Relaxed structures: NpO2

Films of NpO2 were cut with (110), (111) or (311) faces. Each has the bulk's composition, and bare surfaces. The in-plane lattice was held at the bulk's, and all atoms relaxed.

The (110) surface of NpO2 (Fm-3m), 9.4 Å film, spin-polarized, relaxed in r2SCAN:
15
Lattice="3.8391 0 0 0 5.4292 0 0 0 20.5321" pbc="T T F"
O 0 1.443 6.498
O 0 3.986 6.498
Np 1.92 2.715 6.597
Np 0 0 8.28
O 1.92 1.377 8.357
O 1.92 4.053 8.357
O 0 1.351 10.266
Np 1.92 2.715 10.266
O 0 4.079 10.266
O 1.92 1.377 12.175
O 1.92 4.053 12.175
Np 0 0 12.252
Np 1.92 2.715 13.935
O 0 1.443 14.034
O 0 3.986 14.034

The (111) surface of NpO2 (Fm-3m), 12.3 Å film, spin-polarized, relaxed in PBEsol:
12
Lattice="3.766 0 0 -1.883 3.2615 0 0 0 23.7623" pbc="T T F"
O 0 0 6.534
Np 0 2.174 7.287
O 1.883 1.087 8.057
O 0 2.174 9.563
Np 1.883 1.087 10.341
O 0 0 11.109
O 1.883 1.087 12.654
Np 0 0 13.421
O 0 2.174 14.199
O 0 0 15.705
Np 0 2.174 16.475
O 1.883 1.087 17.229

The (111) surface of NpO2 (Fm-3m), 12.3 Å film, spin-polarized, relaxed in r2SCAN:
12
Lattice="3.8391 0 0 -1.9195 3.3247 0 0 0 23.7623" pbc="T T F"
O 0 0 6.43
Np 0 2.216 7.187
O 1.92 1.108 7.981
O 0 2.216 9.52
Np 1.92 1.108 10.315
O 0 0 11.098
O 1.92 1.108 12.664
Np 0 0 13.448
O 0 2.216 14.242
O 0 0 15.781
Np 0 2.216 16.576
O 1.92 1.108 17.333

The (311) surface of NpO2 (Fm-3m), 8.0 Å film, spin-polarized, relaxed in PBEsol:
15
Lattice="3.766 0 0 -1.883 6.2453 0 0 0 20.2263" pbc="T T F"
O 0 5.365 6.608
Np 0 3.456 7.063
O 0 1.341 7.377
O 1.883 2.964 8.025
Np 1.883 0.554 8.441
O 0 4.528 8.976
O 1.883 6.222 9.732
Np 1.883 3.974 10.113
O 1.883 1.727 10.494
O 0 3.421 11.25
Np 0 1.15 11.785
O 1.883 4.984 12.201
O 1.883 0.363 12.849
Np 0 4.493 13.163
O 0 2.583 13.618
